BaAgZn2 (R3m)

This crystal was built from BaCuZn2 (R3m) by replacing Cu by Ag.

We optimised the atoms and lattice with plane-wave r2SCAN, keeping the symmetry. For comparison we relaxed it with the hybrid HSE06.

Computing times, on virtual CPUs of a shared AMD EPYC server
Method | k-points | One run
r2SCAN | 10×10×10 | 83 s on 1 CPU
r2SCAN+SOC | 10×10×10 | 1.7 min on 2 CPUs
HISS | 8×8×8 | 57 s on 6 CPUs
HSE06 | 8×8×8 | 58 s on 6 CPUs
One run is the wall time to compute the 4-atom cell from scratch, at fixed geometry with those k-points, plus any analysis of its bands, orbitals and charges, which differs between methods.

The plasma energy is the unscreened one, from the bands' slopes on the Fermi surface, which was sampled on a fine grid of its own, and not on the k-mesh. It is not the plasmon's energy, which is shifted by transitions between bands. Among metals that have been measured, Drude fits to optical data mostly come within 10% of such values for simple and noble metals. They are up to about 40% lower for transition metals and their compounds, and lower still for strongly correlated ones. The mean over directions is a root mean square, and can be far from the value in any one direction: here the values in the basal plane and along c differ by a factor of up to 2.3. The resistivity is only the part that phonons cause in a perfect, ordered crystal, by the Boltzmann equation with harmonic phonons and no thermal expansion. In tests, half of 74 compounds measured 1.1 to 2 times r2SCAN's value, or 1.2 to 2.1 times PBEsol's, in part from their defects. A quarter measured more, carbides often several times as much, and a few about a third less than was computed. The mean over directions is the inverse of the mean conductivity, and is near a polycrystal's value. HSE06 tends to make a metal's bands too wide and its moments too large, so a GGA is often nearer to measurement.

The crystal is trigonal (R3m). Its primitive cell in JSON:
{"lattice_angstrom": [[2.2559, 3.9074, 0.0], [-2.2559, 3.9074, 0.0], [0.0, -2.6049, 5.8146]], "species": ["Ag", "Zn", "Zn", "Ba"], "fractional": [[0.8048, 0.8048, 0.4144], [0.501, 0.501, 0.5031], [0.1881, 0.1881, 0.5642], [0.9962, 0.9962, 0.9886]]}

Property | r2SCAN | HSE06
Formation energy (eV/atom) | −0.212 | −0.199
Volume per atom (Å³) | 25.63 | 26.66
Resistivity from phonons at 300 K (mean over directions), in μΩ cm | 33.2 | n/a
Drude plasma energy (mean over directions), in eV | 5.03 | n/a

It has no band gap in r2SCAN. It has none in HISS or HSE06 either.

At 0 K, r2SCAN finds no imaginary vibration in a supercell of 256 atoms.